Relaxed structures: CdS

Superlattices of CdS and HgS were built with (001) interfaces. Each has n planes of Cd and then n of Hg, and n was varied. Each stands free: its atoms and lattice relaxed, so the two kinds of layer share one in-plane lattice. The two pure crystals are given unstrained, in the same structure.

CdHgS2 (P4/mmm), 1 + 1 superlattice, unstable to distortion according to a learned potential, relaxed in r2SCAN (VASP):
{"group": "P4/mmm", "cell": {"a": 3.887, "c": 5.499}, "sites": [["Cd", "1d", 0.5, 0.5, 0.5], ["Hg", "1a", 0, 0, 0], ["S", "1b", 0, 0, 0.5], ["S", "1c", 0.5, 0.5, 0]]}

CdHgS2 (P4/mmm), 1 + 1 superlattice, unstable to distortion according to a learned potential, relaxed in PBEsol (VASP):
{"group": "P4/mmm", "cell": {"a": 3.847, "c": 5.43}, "sites": [["Cd", "1d", 0.5, 0.5, 0.5], ["Hg", "1a", 0, 0, 0], ["S", "1b", 0, 0, 0.5], ["S", "1c", 0.5, 0.5, 0]]}

CdHgS2 (P4/mmm), 1 + 1 superlattice, unstable to distortion according to a learned potential, relaxed in WC (Quantum ESPRESSO):
{"group": "P4/mmm", "cell": {"a": 3.852, "c": 5.432}, "sites": [["Cd", "1d", 0.5, 0.5, 0.5], ["Hg", "1a", 0, 0, 0], ["S", "1b", 0, 0, 0.5], ["S", "1c", 0.5, 0.5, 0]]}

CdHgS2 (P4/nmm), 2 + 2 superlattice, unstable to distortion according to a learned potential, relaxed in r2SCAN (VASP):
{"group": "P4/nmm", "origin": 2, "cell": {"a": 3.858, "c": 11.185}, "sites": [["Cd", "2c", 0.25, 0.25, 0.6229], ["Hg", "2c", 0.25, 0.25, 0.1274], ["S", "2c", 0.25, 0.25, 0.3786], ["S", "2c", 0.25, 0.25, 0.8709]]}

CdHgS2 (P4/nmm), 2 + 2 superlattice, unstable to distortion according to a learned potential, relaxed in PBEsol (VASP):
{"group": "P4/nmm", "origin": 2, "cell": {"a": 3.819, "c": 11.037}, "sites": [["Cd", "2c", 0.25, 0.25, 0.6232], ["Hg", "2c", 0.25, 0.25, 0.1272], ["S", "2c", 0.25, 0.25, 0.3787], ["S", "2c", 0.25, 0.25, 0.8708]]}

CdHgS2 (P4/mmm), 3 + 3 superlattice, unstable to distortion according to a learned potential, relaxed in r2SCAN (VASP):
{"group": "P4/mmm", "cell": {"a": 3.857, "c": 16.774}, "sites": [["Cd", "1b", 0, 0, 0.5], ["Cd", "2h", 0.5, 0.5, 0.3368], ["Hg", "1c", 0.5, 0.5, 0], ["Hg", "2g", 0, 0, 0.1695], ["S", "1a", 0, 0, 0], ["S", "1d", 0.5, 0.5, 0.5], ["S", "2g", 0, 0, 0.3377], ["S", "2h", 0.5, 0.5, 0.1723]]}

CdHgS2 (P4/mmm), 3 + 3 superlattice, unstable to distortion according to a learned potential, relaxed in PBEsol (VASP):
{"group": "P4/mmm", "cell": {"a": 3.824, "c": 16.489}, "sites": [["Cd", "1b", 0, 0, 0.5], ["Cd", "2h", 0.5, 0.5, 0.3361], ["Hg", "1c", 0.5, 0.5, 0], ["Hg", "2g", 0, 0, 0.1687], ["S", "1a", 0, 0, 0], ["S", "1d", 0.5, 0.5, 0.5], ["S", "2g", 0, 0, 0.3371], ["S", "2h", 0.5, 0.5, 0.1716]]}

CdHgS2 (P4/nmm), 4 + 4 superlattice, unstable to distortion according to a learned potential, relaxed in r2SCAN (VASP):
{"group": "P4/nmm", "origin": 2, "cell": {"a": 3.862, "c": 22.298}, "sites": [["Cd", "2c", 0.25, 0.25, 0.4388], ["Cd", "2c", 0.25, 0.25, 0.684], ["Hg", "2c", 0.25, 0.25, 0.1905], ["Hg", "2c", 0.25, 0.25, 0.9371], ["S", "2c", 0.25, 0.25, 0.0641], ["S", "2c", 0.25, 0.25, 0.3167], ["S", "2c", 0.25, 0.25, 0.5613], ["S", "2c", 0.25, 0.25, 0.8077]]}

CdHgS2 (P4/nmm), 4 + 4 superlattice, unstable to distortion according to a learned potential, relaxed in PBEsol (VASP):
{"group": "P4/nmm", "origin": 2, "cell": {"a": 3.823, "c": 22.001}, "sites": [["Cd", "2c", 0.25, 0.25, 0.4386], ["Cd", "2c", 0.25, 0.25, 0.6845], ["Hg", "2c", 0.25, 0.25, 0.19], ["Hg", "2c", 0.25, 0.25, 0.9374], ["S", "2c", 0.25, 0.25, 0.0641], ["S", "2c", 0.25, 0.25, 0.3167], ["S", "2c", 0.25, 0.25, 0.5613], ["S", "2c", 0.25, 0.25, 0.8078]]}
